Computed properties of TiRu4In (F-43m)

TiRu4In was derived from TiFe4In (F-43m) by replacing Fe by Ru.

We optimised the atoms and lattice with plane-wave r2SCAN in our DFT code, keeping the symmetry. For comparison we relaxed it with the hybrid HSE06 (our DFT code), PBEsol (our DFT code) and the machine-learned potential PET-OMat-S.

Computing times, on virtual CPUs of a shared AMD EPYC server
Method | k-points | One run
r2SCAN (our DFT code) | 10×10×10 | 37 s on 1 CPU
r2SCAN (VASP) | 10×10×10 | not given
PBEsol (our DFT code) | 10×10×10 | 37 s on 1 CPU
MS-B86bl (VASP) | 10×10×10 | not given
r2SCAN+rVV10 (VASP) | 10×10×10 | not given
HSE06 (our DFT code) | 8×8×8 | 48 s on 6 CPUs
HISS (our DFT code) | 8×8×8 | 57 s on 6 CPUs
HSE06 (VASP) | 8×8×8 | not given
PET-OMat-S | n/a | under 1 s on 1 CPU
PBEsol+DMFT (w2dynamics) | 14×14×14 | not given
One run is the wall time to compute the 6-atom cell from scratch, at fixed geometry with those k-points, plus any analysis of its bands, orbitals and charges, which differs between methods. HSE06 (VASP) takes its exact exchange from every second k-point along each axis. DMFT's k-points and times are for primitive cells, which can have fewer atoms, and one run covers its bands and all the iterations of its loop.

HSE06 tends to make a metal's bands too wide and its moments too large, so a GGA is often nearer to measurement. The density of states is a broadened average over interpolated bands, and can be 20% or more from the value at the Fermi level itself.

data_TiRu4In
_symmetry_space_group_name_H-M 'F-43m'
_symmetry_Int_Tables_number 216
_cell_length_a 7.205
_cell_length_b 7.205
_cell_length_c 7.205
_cell_angle_alpha 90
_cell_angle_beta 90
_cell_angle_gamma 90
loop_
_atom_site_label
_atom_site_fract_x
_atom_site_fract_y
_atom_site_fract_z
Ti1 0 0 0
Ru1 0.1248 0.1248 0.6248
In1 0.25 0.25 0.25

At 0 K, PBEsol finds it unstable, with imaginary vibration at the zone centre (down to 28i cm⁻¹).

Formation energy (eV/atom): r2SCAN gives 0.016, HSE06 gives 0.022, PBEsol gives 0.065, PET-OMat-S gives 0.052
Volume per atom (Å³): r2SCAN gives 15.58, HSE06 gives 15.34, PBEsol gives 15.36, PET-OMat-S gives 15.88
Bulk modulus (GPa): r2SCAN gives 226, PBEsol gives 230, PET-OMat-S gives 209
Density of states at E_F (states/eV per atom): r2SCAN gives 1.06, HSE06 gives 0.66, PBEsol gives 1.12
Shear modulus (GPa): r2SCAN gives 55, PBEsol gives 60, PET-OMat-S gives 44
Debye temperature from elasticity (K): r2SCAN gives 314, PBEsol gives 327, PET-OMat-S gives 283

It has no band gap in r2SCAN, and the states at the Fermi level are mainly Ru d. It has none in HSE06 or HISS either. Dynamical mean-field theory (PBEsol+DMFT in w2dynamics; U = 4.7 eV and J = 0.62 eV on Ru d; U = 3.7 eV and J = 0.57 eV on Ti d) describes the paramagnet at 600 K. Such results depend on U and J. The paramagnet is a Fermi liquid. It has a mass enhancement of 1.3 and no large unscreened d moment.